Relaxed structures: Co2B

In Co2B, one B atom in 8 was replaced by C, Cl or Se. All runs used one cell of 24 atoms, in which the atoms and the lattice relaxed.

C substituting for B in Co2B (I4/mcm), 1 in 8, spin-polarized, relaxed in PBE (GPAW):
{"group": "I422", "cell": {"a": 6.989, "c": 8.582}, "sites": [["B", "2a", 0, 0, 0], ["B", "4c", 0, 0.5, 0], ["B", "4d", 0, 0.5, 0.25], ["B", "4e", 0, 0, 0.2329], ["C", "2b", 0, 0, 0.5], ["Co", "16k", 0.079, 0.2444, 0.6249], ["Co", "16k", 0.082, 0.253, 0.1242]]}

Cl substituting for B in Co2B (I4/mcm), 1 in 8, spin-polarized, relaxed in PBE (GPAW):
{"group": "I422", "cell": {"a": 7.11, "c": 8.695}, "sites": [["B", "2a", 0, 0, 0], ["B", "4c", 0, 0.5, 0], ["B", "4d", 0, 0.5, 0.25], ["B", "4e", 0, 0, 0.2139], ["Cl", "2b", 0, 0, 0.5], ["Co", "16k", 0.0807, 0.2618, 0.6313], ["Co", "16k", 0.0841, 0.251, 0.1225]]}

Se substituting for B in Co2B (I4/mcm), 1 in 8, spin-polarized, relaxed in PBE (GPAW):
{"group": "I422", "cell": {"a": 7.162, "c": 8.65}, "sites": [["B", "2a", 0, 0, 0], ["B", "4c", 0, 0.5, 0], ["B", "4d", 0, 0.5, 0.25], ["B", "4e", 0, 0, 0.2214], ["Co", "16k", 0.0829, 0.2666, 0.6315], ["Co", "16k", 0.0843, 0.2484, 0.123], ["Se", "2b", 0, 0, 0.5]]}
